Relaxed structures: Cs2Al2P2S

Films of Cs2Al2P2S were cut with (010) or (110) faces. Each has the bulk's composition, and bare surfaces. Indices refer to the conventional cell of the ordered crystal (C2/m). The in-plane lattice was held at the bulk's, and all atoms relaxed.

The (010) surface of Cs2Al2P2S (C2/m), 9.9 Å film, relaxed in HSE06:
35
Lattice="11.4439 -0.0588 0 -1.4862 8.6236 0 0 0 20.9043" pbc="T T F"
Cs 10.646 1.92 5.948
Cs -0.688 6.645 5.948
S 4.979 4.282 6.042
P 3.085 0.829 6.437
P 6.872 7.736 6.437
Al 3.343 3.002 6.901
Al 6.615 5.563 6.901
Cs 6.467 1.747 8.207
Cs 3.49 6.818 8.207
S 0 0 8.445
Al 1.987 1.166 8.479
P 1.726 3.621 8.469
P 8.232 4.944 8.469
Al 7.971 7.399 8.479
P 3.261 0.776 10.452
Cs 10.188 2.362 10.452
Al 3.017 3.157 10.452
S 4.979 4.282 10.452
Al 6.94 5.408 10.452
Cs -0.23 6.203 10.452
P 6.696 7.789 10.452
Al 1.987 1.166 12.425
P 1.726 3.621 12.435
P 8.232 4.944 12.435
Al 7.971 7.399 12.425
S 0 0 12.459
Cs 6.467 1.747 12.697
Cs 3.49 6.818 12.697
Al 3.343 3.002 14.003
Al 6.615 5.563 14.003
P 3.085 0.829 14.467
P 6.872 7.736 14.467
S 4.979 4.282 14.863
Cs 10.646 1.92 14.956
Cs -0.688 6.645 14.956

The (010) surface of Cs2Al2P2S (C2/m), 9.9 Å film, relaxed in PBEsol:
35
Lattice="11.3132 0.0003 0 -1.4253 8.4975 0 0 0 20.9043" pbc="T T F"
S 4.944 4.249 6.042
Cs 10.498 1.975 6.058
Cs -0.61 6.523 6.058
P 3.069 0.79 6.45
P 6.819 7.707 6.45
Al 3.305 2.976 6.909
Al 6.582 5.522 6.909
Cs 6.379 1.765 8.251
Cs 3.509 6.733 8.251
S 0 0 8.504
Al 1.985 1.151 8.494
P 1.679 3.607 8.475
P 8.209 4.89 8.475
Al 7.903 7.347 8.494
P 3.282 0.758 10.452
Cs 10.08 2.4 10.452
Al 2.977 3.135 10.452
S 4.944 4.249 10.452
Al 6.911 5.363 10.452
Cs -0.192 6.097 10.452
P 6.606 7.74 10.452
S 0 0 12.4
Al 1.985 1.151 12.41
P 1.679 3.607 12.43
P 8.209 4.89 12.43
Al 7.903 7.347 12.41
Cs 6.379 1.765 12.653
Cs 3.509 6.733 12.653
Al 3.305 2.976 13.995
Al 6.582 5.522 13.995
P 3.069 0.79 14.454
P 6.819 7.707 14.454
Cs 10.498 1.975 14.846
Cs -0.61 6.523 14.846
S 4.944 4.249 14.862

The (010) surface of Cs2Al2P2S (C2/m), 9.9 Å film, relaxed in r2SCAN:
35
Lattice="11.4192 -0.0821 0 -1.5005 8.6309 0 0 0 20.9043" pbc="T T F"
Cs 10.571 1.927 5.976
S 4.959 4.274 6.049
Cs -0.652 6.622 5.976
P 3.093 0.816 6.44
P 6.826 7.732 6.44
Al 3.32 2.993 6.895
Al 6.598 5.556 6.895
Cs 6.442 1.733 8.238
Cs 3.477 6.816 8.238
S 0 0 8.462
Al 1.984 1.16 8.476
P 1.705 3.616 8.464
P 8.214 4.933 8.464
Al 7.935 7.388 8.476
P 3.26 0.778 10.452
Cs 10.14 2.356 10.452
Al 2.994 3.155 10.452
S 4.959 4.274 10.452
Al 6.925 5.394 10.452
Cs -0.221 6.193 10.452
P 6.659 7.771 10.452
S 0 0 12.442
Al 1.984 1.16 12.428
P 1.705 3.616 12.44
P 8.214 4.933 12.44
Al 7.935 7.388 12.428
Cs 6.442 1.733 12.667
Cs 3.477 6.816 12.667
Al 3.32 2.993 14.01
Al 6.598 5.556 14.01
P 3.093 0.816 14.464
P 6.826 7.732 14.464
Cs 10.571 1.927 14.928
S 4.959 4.274 14.855
Cs -0.652 6.622 14.928

The (110) surface of Cs2Al2P2S (C2/m), 11.2 Å film, relaxed in HSE06:
21
Lattice="6.8617 0.0031 0 -2.5615 7.6182 0 0 0 23.6354" pbc="T T F"
Cs 2.876 5.193 6.248
P -0.185 6.528 7.442
S 5.861 0.663 7.599
Al 3.656 0.683 7.926
Al 1.029 0.333 8.74
P 2.375 2.387 8.846
Cs -0.998 3.58 9.409
Cs 2.053 5.849 10.38
P -1.509 7.237 11.043
Al 2.4 1.607 11.118
S 4.553 1.332 11.818
Al -0.156 1.054 12.518
P 1.191 3.041 12.593
Cs 4.491 4.432 13.256
Cs 0.68 6.698 14.227
P 6.73 0.276 14.789
Al 1.214 2.327 14.895
Al 5.45 1.981 15.71
S 3.245 2.001 16.036
P -0.132 3.751 16.193
Cs 3.668 5.089 17.387

The (110) surface of Cs2Al2P2S (C2/m), 11.2 Å film, relaxed in PBEsol:
21
Lattice="6.8118 0.0001 0 -2.546 7.486 0 0 0 23.6354" pbc="T T F"
Cs 2.894 5.08 6.345
P -0.175 6.361 7.478
S 5.835 0.672 7.601
Al 3.631 0.677 7.945
Al 1.025 0.318 8.759
P 2.351 2.395 8.851
Cs -0.984 3.515 9.474
Cs 2.048 5.746 10.384
Al 2.373 1.591 11.11
P -1.489 7.064 11.052
S 4.519 1.306 11.818
Al -0.147 1.022 12.525
P 1.169 3.035 12.584
Cs 4.443 4.353 13.251
Cs 0.664 6.584 14.161
P 6.687 0.218 14.784
Al 1.201 2.295 14.877
Al 5.407 1.936 15.69
S 3.203 1.941 16.034
P -0.145 3.738 16.157
Cs 3.598 5.019 17.291

The (110) surface of Cs2Al2P2S (C2/m), 11.2 Å film, relaxed in r2SCAN:
21
Lattice="6.8426 0.0086 0 -2.5482 7.627 0 0 0 23.6354" pbc="T T F"
Cs 3.001 5.21 6.281
P -0.176 6.541 7.431
S 5.846 0.703 7.613
Al 3.639 0.699 7.909
Al 1.033 0.342 8.739
P 2.368 2.401 8.846
Cs -0.996 3.613 9.447
Cs 2.062 5.855 10.369
P -1.49 7.246 11.041
Al 2.392 1.616 11.115
S 4.541 1.337 11.818
Al -0.152 1.049 12.521
P 1.181 3.047 12.594
Cs 4.472 4.447 13.266
Cs 0.687 6.68 14.189
P 6.714 0.273 14.79
Al 1.206 2.324 14.896
Al 5.443 1.975 15.726
S 3.236 1.972 16.022
P -0.133 3.752 16.204
Cs 3.533 5.092 17.354
